Tetragonal YCu2P2Te2O4 from first principles

YCu2P2Te2O4 was derived from YCu2Bi2Te2O4 (I4/mmm) by replacing Bi by P.

How was it computed?
Structure relaxed by r2SCAN+D3(BJ) in the program VASP. Also run on that structure: the hybrid HSE06+D3(BJ) (VASP).

Computing times, on virtual CPUs of a shared Intel Xeon server
Method | k-points | One run
r2SCAN+D3(BJ) (VASP) | 8×8×8 | 4 min on 8 CPUs
HSE06+D3(BJ) (VASP) | 8×8×8 | 1.7 h on 16 CPUs
One run is the wall time to compute the 11-atom cell from scratch, at fixed geometry with those k-points, plus any analysis of its bands, orbitals and charges, which differs between methods. HSE06+D3(BJ) (VASP) takes its exact exchange from every second k-point along each axis.

A machine-learned potential finds that this structure, once disturbed, distorts and gains at least 313 meV per atom. The formation energy's elemental references include orthorhombic P. HSE06+D3(BJ) tends to make a metal's bands too wide and its moments too large, so a GGA is often nearer to measurement. The density of states is a broadened average over interpolated bands, and can be 20% or more from the value at the Fermi level itself.

What does the calculation predict?
Method | Formation energy (eV/atom) | Volume per atom (Å³) | Density of states within 0.4 eV of E_F (states/eV per atom)
r2SCAN+D3(BJ) | −1.221 | 15.50 | 0.23
HSE06+D3(BJ) | n/a | n/a | 0.18

It has no band gap in r2SCAN+D3(BJ), and the states at the Fermi level are mainly Te p, Cu d and P p. It has none in HSE06+D3(BJ) either.

Where are the atoms?
data_YCu2P2Te2O4
_symmetry_space_group_name_H-M 'I4/mmm'
_symmetry_Int_Tables_number 139
_cell_length_a 3.623
_cell_length_b 3.623
_cell_length_c 25.975
_cell_angle_alpha 90
_cell_angle_beta 90
_cell_angle_gamma 90
loop_
_atom_site_label
_atom_site_fract_x
_atom_site_fract_y
_atom_site_fract_z
O1 0 0.5 0.0555
Cu1 0 0.5 0.25
Y1 0 0 0
Te1 0 0 0.179
P1 0 0 0.4179